Computed properties of Co2Zn2SnGe (Amm2)

This crystal was built from CoZnSn (Amm2) by making a 1 + 1 superlattice of Sn and Ge (100) planes (on the ordered crystal's own axes).

r2SCAN: meta-GGA DFT (VASP), gave the structure
PBEsol: plane-wave DFT (VASP), relaxed for itself
MACE-MPA-0: machine-learned potential, relaxed for itself
WC: plane-wave DFT with the Wu-Cohen GGA (GPAW), at the r2SCAN geometry

Computing times, on virtual CPUs of a shared Intel Xeon server
Method | k-points | One run
r2SCAN (VASP) | 8×8×8 | not given
r2SCAN (GPAW) | 8×8×8 | 5.2 min on 8 CPUs
PBEsol (VASP) | 8×8×8 | not given
WC (GPAW) | 8×8×8 | 8.3 min on 2 CPUs
SCAN (VASP) | 8×8×8 | not given
rMS-RPBEl (VASP) | 8×8×8 | not given
MACE-MPA-0 | n/a | under 1 s on 1 CPU
PBEsol+DMFT (w2dynamics) | 8×8×8 | not given
One run is the wall time to compute the 6-atom cell from scratch, at fixed geometry with those k-points, plus any analysis of its bands, orbitals and charges, which differs between methods. DMFT's k-points and times are for primitive cells, which can have fewer atoms, and one run covers its bands and all the iterations of its loop.

The properties listed below are for a state with no moment on Co. The density of states is a broadened average over interpolated bands, and can be 20% or more from the value at the Fermi level itself.

Property | r2SCAN | PBEsol | MACE-MPA-0 | WC
Formation energy (eV/atom) | 0.022 | −0.102 | −0.078 | n/a
Volume per atom (Å³) | 15.58 | 15.36 | 15.97 | n/a
Bulk modulus (GPa) | n/a | n/a | 111 | n/a
Density of states within 0.4 eV of E_F (states/eV per atom) | 0.57 | 0.62 | n/a | 0.62

It has no band gap in r2SCAN, and the states at the Fermi level are mainly Co d. Dynamical mean-field theory (PBEsol+DMFT in w2dynamics; U = 7.3 eV and J = 0.88 eV on Co d) describes the paramagnet at 600 K. Such results depend on U and J. The paramagnet is a Fermi liquid. It has a mass enhancement of 1.3 and no large unscreened d moment.

At 0 K, MACE-MPA-0 finds no imaginary vibration in a supercell of 48 atoms. In r2SCAN it is unstable against its elements.

The crystal is orthorhombic (Amm2). Its primitive cell in POSCAR format:
Co2Zn2SnGe
1.0
0 0 4.2935
4.859 0.0914 0
-1.9666 4.4442 0
Co Zn Ge Sn
2 2 1 1
Direct
0 0.2501 0.2451
0 0.7549 0.7499
0 0.7567 0.2433
0.5 0.984 0.016
0 0.246 0.754
0.5 0.5125 0.4875